Relaxed structures: TiVO4

In TiVO4, one V atom in 8 was replaced by Al, Fe or Sb. All runs used one cell of 48 atoms, in which the atoms and the lattice relaxed.

TiVO4 (Pca21), spin-polarized, relaxed in PBEsol:
{"group": "Pca2_1", "cell": {"a": 5.111, "b": 5.381, "c": 9.0}, "sites": [["O", "4a", 0.0345, 0.1444, 0.7689], ["O", "4a", 0.0437, 0.6387, 0.7271], ["O", "4a", 0.1758, 0.4059, 0.5103], ["O", "4a", 0.1849, 0.8993, 0.994], ["Ti", "4a", 0.1438, 0.1401, 0.372], ["V", "4a", 0.1391, 0.6399, 0.1276]]}

TiVO4 (Pca21), spin-polarized, relaxed in r2SCAN (doubtful: the cells may differ in a second way, such as a distortion that only some of them made, so their differences needn't come from the stated change):
{"group": "Pca2_1", "cell": {"a": 5.1, "b": 5.433, "c": 9.064}, "sites": [["O", "4a", 0.0367, 0.3588, 0.7679], ["O", "4a", 0.0498, 0.8634, 0.7276], ["O", "4a", 0.1711, 0.0963, 0.5086], ["O", "4a", 0.1851, 0.5984, 0.9925], ["Ti", "4a", 0.1436, 0.3598, 0.3742], ["V", "4a", 0.1397, 0.8571, 0.1292]]}

TiVO4 (Pca21), spin-polarized, relaxed in PBE0 (doubtful: the cells may differ in a second way, such as a distortion that only some of them made, so their differences needn't come from the stated change):
{"group": "Pca2_1", "cell": {"a": 5.063, "b": 5.43, "c": 9.072}, "sites": [["O", "4a", 0.0373, 0.1382, 0.7676], ["O", "4a", 0.0526, 0.6352, 0.7281], ["O", "4a", 0.1693, 0.4016, 0.509], ["O", "4a", 0.1845, 0.9019, 0.9908], ["Ti", "4a", 0.1429, 0.1421, 0.3748], ["V", "4a", 0.1398, 0.6461, 0.1297]]}

Al substituting for V in TiVO4 (Pca21), 1 in 8, spin-polarized, relaxed in PBEsol:
48
Lattice="-5.0766 5.3618 0.0003 -5.0833 -5.3682 0.0049 5.0753 -0.0007 9.0487" pbc="T T T"
O -3.47 -3.196 0.112
O -6.01 -2.165 0.128
O -3.451 2.18 0.11
O -5.99 3.176 0.103
V -4.35 -1.851 1.095
V -6.878 1.85 1.115
V -1.847 1.868 1.144
V -4.326 3.491 1.159
O -5.306 -3.429 2.071
O -2.752 -1.956 2.069
O -5.28 1.958 2.076
O -2.766 3.417 2.066
O -0.146 -0.761 2.448
O -5.227 -0.788 2.454
O -7.784 0.747 2.451
O -2.688 0.77 2.458
Ti -1.807 -0.883 3.346
Ti 0.719 0.845 3.292
Ti -6.812 -0.742 3.416
Ti -4.346 0.837 3.361
O -3.459 -0.573 4.479
O 1.568 -0.558 4.498
O -6.018 0.531 4.466
O -0.933 0.542 4.486
O -4.175 -3.198 4.628
O -1.598 -2.171 4.63
O -4.156 2.14 4.661
O -1.642 3.181 4.651
V -3.262 -1.905 5.647
V -3.283 3.505 5.632
Al -0.677 -3.444 5.696
V -0.742 1.851 5.654
O -2.333 -3.416 6.601
O 0.18 -1.965 6.624
O -2.331 1.938 6.61
O 0.217 3.402 6.59
O -2.405 -0.769 6.987
O 2.677 -0.769 6.978
O -4.937 0.751 6.958
O 0.139 0.758 6.995
Ti -0.738 -0.85 7.83
Ti -3.318 0.819 7.836
Ti 1.855 0.871 7.782
Ti -0.73 4.533 7.862
O 0.925 -0.551 9.019
O -4.168 -0.545 9.004
O -1.613 0.545 9.021
O 3.45 0.54 8.993

Fe substituting for V in TiVO4 (Pca21), 1 in 8, spin-polarized, relaxed in HSE06 (doubtful: the cells may differ in a second way, such as a distortion that only some of them made, so their differences needn't come from the stated change):
48
Lattice="-5.092 5.3912 -0.0039 -5.1104 -5.4085 -0.0037 5.1079 0.0085 9.1225" pbc="T T T"
O -9.201 -0.63 0.035
O -3.505 -3.271 0.107
O -6.092 -2.15 0.12
O -3.562 2.14 0.137
O -5.981 3.247 0.137
V -4.375 -1.869 1.087
V -1.841 1.828 1.115
V -6.899 1.851 1.107
V -4.306 3.545 1.146
O -5.315 -3.446 2.096
O -2.735 -1.997 2.085
O -5.302 1.979 2.124
O -2.833 3.429 2.071
O -5.256 -0.766 2.45
O -0.141 -0.782 2.451
O -7.82 0.716 2.477
O -2.71 0.72 2.499
Ti -1.827 -0.918 3.309
Ti -4.384 0.898 3.334
Ti 0.741 0.909 3.297
Ti -6.808 -0.773 3.421
O -3.495 -0.595 4.52
O 1.583 -0.575 4.534
O -6.009 0.492 4.453
O -0.932 0.577 4.51
O -4.156 -3.255 4.639
O -1.616 -2.126 4.648
O -1.606 3.232 4.649
O -4.122 2.141 4.659
V -0.736 1.846 5.637
V -3.285 3.546 5.634
V -3.288 -1.858 5.652
Fe -0.701 -3.497 5.772
O -2.444 -3.399 6.693
O 0.224 -1.96 6.72
O -2.351 1.992 6.665
O 0.179 3.411 6.662
O 0.159 0.73 7.047
O -2.389 -0.734 7.06
O 2.731 -0.715 7.054
O -4.906 0.668 7.112
Ti 1.803 0.902 7.845
Ti -0.719 4.5 7.85
Ti -0.738 -0.904 7.889
Ti -3.234 0.906 7.863
O 0.945 -0.602 9.086
O -1.584 0.599 9.079
O 3.487 0.599 9.096

Fe substituting for V in TiVO4 (Pca21), 1 in 8, spin-polarized, relaxed in PBEsol:
48
Lattice="-5.0951 5.3787 -0.0056 -5.0919 -5.3757 0.0024 5.0963 -0.0082 9.0755" pbc="T T T"
O -3.459 -3.204 0.109
O -6.018 -2.187 0.114
O -3.46 2.17 0.134
O -6.005 3.184 0.104
V -4.362 -1.87 1.1
V -6.902 1.861 1.124
V -1.852 1.843 1.153
V -4.34 3.497 1.151
O -5.308 -3.447 2.065
O -2.758 -1.961 2.063
O -5.308 1.961 2.07
O -2.766 3.416 2.067
O -5.23 -0.811 2.428
O -7.803 0.756 2.443
O -2.69 0.763 2.448
O -0.139 -0.774 2.466
Ti -1.819 -0.856 3.337
Ti 0.732 0.835 3.31
Ti -6.833 -0.789 3.371
Ti -4.377 0.856 3.383
O -6.006 0.507 4.41
O -3.487 -0.538 4.487
O 1.601 -0.548 4.505
O -0.927 0.548 4.499
O -4.189 -3.188 4.629
O -1.657 -2.143 4.635
O -4.104 2.193 4.606
O -1.624 3.2 4.655
V -3.286 -1.882 5.644
V -3.275 3.526 5.643
Fe -0.712 -3.474 5.743
V -0.737 1.857 5.67
O -2.336 1.95 6.613
O 0.198 3.428 6.594
O -2.438 -3.392 6.654
O 0.263 -1.898 6.655
O -2.397 -0.768 6.992
O 2.709 -0.759 6.996
O -4.92 0.728 7.029
O 0.126 0.778 7.02
Ti 1.834 0.843 7.825
Ti -0.742 -0.855 7.874
Ti -3.284 0.813 7.862
Ti -0.726 4.536 7.886
O -4.152 -0.569 9.044
O 0.929 -0.57 9.041
O -1.609 0.532 9.046
O 3.47 0.53 9.027

Fe substituting for V in TiVO4 (Pca21), 1 in 8, spin-polarized, relaxed in r2SCAN (doubtful: the cells may differ in a second way, such as a distortion that only some of them made, so their differences needn't come from the stated change):
48
Lattice="-5.1025 5.4069 -0.0024 -5.1146 -5.4184 0.0004 5.1103 0.0034 9.1444" pbc="T T T"
O -9.241 -0.603 0.014
O -3.512 -3.273 0.114
O -6.094 -2.16 0.122
O -3.555 2.164 0.138
O -5.998 3.245 0.135
V -4.376 -1.869 1.094
V -1.845 1.832 1.135
V -6.909 1.855 1.116
V -4.321 3.552 1.145
O -5.327 -3.455 2.105
O -2.744 -2 2.097
O -5.312 1.987 2.126
O -2.812 3.438 2.081
O -5.257 -0.777 2.458
O -0.133 -0.782 2.459
O -7.828 0.73 2.479
O -2.709 0.733 2.505
Ti -1.824 -0.913 3.323
Ti 0.748 0.903 3.313
Ti -6.827 -0.794 3.418
Ti -4.396 0.897 3.358
O -3.507 -0.59 4.531
O 1.58 -0.573 4.546
O -6.03 0.501 4.467
O -0.943 0.568 4.524
O -4.16 -3.262 4.663
O -1.614 -2.138 4.664
O -4.122 2.155 4.669
O -1.608 3.239 4.668
V -3.294 -1.862 5.675
V -0.747 1.845 5.663
V -3.295 3.558 5.664
Fe -0.71 -3.509 5.777
O -2.44 -3.408 6.709
O 0.227 -1.965 6.737
O -2.358 1.991 6.687
O 0.18 3.419 6.681
O -2.404 -0.741 7.075
O 2.72 -0.721 7.071
O -4.935 0.69 7.11
O 0.148 0.737 7.068
Ti -0.748 -0.906 7.915
Ti -3.264 0.894 7.893
Ti 1.808 0.895 7.864
Ti -0.721 4.517 7.88
O 0.949 -0.591 9.114
O -1.59 0.586 9.109
O 3.488 0.59 9.115

Fe substituting for V in TiVO4 (Pca21), 1 in 8, spin-polarized, relaxed in PBE0 (doubtful: the cells may differ in a second way, such as a distortion that only some of them made, so their differences needn't come from the stated change):
48
Lattice="-5.0894 5.3901 -0.0041 -5.1107 -5.4102 -0.0044 5.1076 0.0103 9.1207" pbc="T T T"
O -9.199 -0.631 0.037
O -3.505 -3.272 0.107
O -6.09 -2.153 0.118
O -3.564 2.135 0.138
O -5.977 3.245 0.135
V -4.375 -1.869 1.086
V -6.896 1.849 1.105
V -1.841 1.828 1.112
V -4.303 3.547 1.146
O -5.315 -3.447 2.094
O -2.736 -1.998 2.085
O -5.298 1.977 2.12
O -2.833 3.428 2.074
O -5.253 -0.766 2.45
O -0.141 -0.78 2.45
O -7.818 0.715 2.476
O -2.709 0.72 2.498
Ti -1.828 -0.92 3.308
Ti -4.382 0.899 3.332
Ti 0.741 0.911 3.296
Ti -6.805 -0.772 3.421
O -3.496 -0.597 4.518
O 1.582 -0.575 4.533
O -6.007 0.49 4.453
O -0.932 0.576 4.508
O -4.156 -3.255 4.637
O -1.615 -2.127 4.647
O -1.604 3.233 4.647
O -4.121 2.14 4.658
V -0.736 1.844 5.634
V -3.283 3.546 5.632
V -3.288 -1.858 5.65
Fe -0.702 -3.499 5.771
O -2.445 -3.401 6.691
O 0.223 -1.963 6.717
O -2.349 1.991 6.663
O 0.18 3.409 6.66
O 0.158 0.731 7.048
O -2.387 -0.733 7.057
O 2.731 -0.714 7.052
O -4.905 0.668 7.113
Ti 1.801 0.903 7.844
Ti -0.718 4.499 7.847
Ti -0.737 -0.905 7.886
Ti -3.233 0.906 7.862
O 0.946 -0.601 9.085
O -1.579 0.602 9.076
O 3.488 0.601 9.093

Sb substituting for V in TiVO4 (Pca21), 1 in 8, spin-polarized, relaxed in r2SCAN (doubtful: the cells may differ in a second way, such as a distortion that only some of them made, so their differences needn't come from the stated change):
48
Lattice="-5.1505 5.4257 -0.004 -5.1485 -5.4238 0.0202 5.1353 -0.0212 9.1457" pbc="T T T"
O -3.542 -3.28 0.132
O -6.1 -2.174 0.116
O -3.527 2.154 0.101
O -6.098 3.267 0.092
V -4.401 -1.9 1.107
V -1.822 1.881 1.103
V -4.374 3.551 1.104
V -7.013 1.946 1.204
O -5.342 -3.425 2.132
O -2.775 -1.985 2.137
O -5.314 1.993 2.101
O -2.766 3.423 2.107
O -0.172 -0.753 2.507
O -5.322 -0.747 2.476
O -7.937 0.696 2.525
O -2.74 0.719 2.503
Ti -1.823 -0.855 3.322
Ti -4.438 0.836 3.256
Ti 0.73 0.886 3.314
Ti -6.97 -0.866 3.359
O -3.549 -0.602 4.54
O -6.084 0.513 4.471
O 1.589 -0.596 4.563
O -0.979 0.57 4.552
O -4.215 -3.278 4.701
O -1.643 -2.165 4.68
O -4.192 2.14 4.694
O -1.635 3.253 4.682
V -3.383 -1.855 5.687
V -0.76 1.861 5.685
V -3.292 3.583 5.689
Sb -0.691 -3.506 5.792
O -2.418 -3.455 6.71
O 0.204 -1.983 6.728
O -2.387 1.98 6.71
O 0.172 3.41 6.679
O -2.422 -0.78 7.063
O 2.738 -0.747 7.075
O -4.978 0.705 7.083
O 0.163 0.725 7.07
Ti 1.788 0.82 7.934
Ti -3.236 0.868 7.946
Ti -0.757 4.49 7.945
Ti -0.827 -0.8 8.016
O -4.21 -0.609 9.123
O 0.952 -0.596 9.13
O -1.661 0.521 9.083
O 3.525 0.552 9.128

Sb substituting for V in TiVO4 (Pca21), 1 in 8, spin-polarized, relaxed in PBE0 (doubtful: the cells may differ in a second way, such as a distortion that only some of them made, so their differences needn't come from the stated change):
48
Lattice="-5.1425 5.4175 0.0016 -5.1314 -5.407 0.0144 5.1229 -0.0158 9.1344" pbc="T T T"
O -3.55 -3.276 0.123
O -6.091 -2.146 0.118
O -3.52 2.141 0.098
O -6.094 3.282 0.105
V -4.402 -1.865 1.099
V -1.824 1.868 1.104
V -4.374 3.541 1.107
V -7.038 1.943 1.223
O -5.321 -3.411 2.128
O -2.787 -1.938 2.147
O -5.252 1.998 2.117
O -2.752 3.428 2.101
O -5.315 -0.731 2.472
O -0.175 -0.735 2.511
O -7.926 0.705 2.535
O -2.722 0.728 2.516
Ti -4.435 0.865 3.245
Ti -1.827 -0.857 3.306
Ti 0.714 0.897 3.312
Ti -6.953 -0.868 3.353
O -3.53 -0.601 4.54
O -6.062 0.528 4.452
O 1.599 -0.603 4.564
O -0.971 0.587 4.553
O -4.202 -3.272 4.693
O -1.641 -2.158 4.675
O -4.177 2.14 4.706
O -1.633 3.253 4.678
V -3.367 -1.841 5.665
V -0.759 1.858 5.679
V -3.286 3.582 5.687
Sb -0.68 -3.502 5.779
O -2.405 -3.447 6.691
O 0.202 -1.982 6.715
O -2.384 1.989 6.701
O 0.166 3.397 6.678
O -2.421 -0.771 7.048
O 2.737 -0.734 7.081
O -4.972 0.704 7.081
O 0.179 0.712 7.062
Ti 1.789 0.836 7.913
Ti -3.218 0.894 7.948
Ti -0.747 4.467 7.93
Ti -0.843 -0.804 7.989
O -1.648 0.537 9.013
O -4.196 -0.615 9.114
O 0.957 -0.605 9.12
O 3.518 0.58 9.122
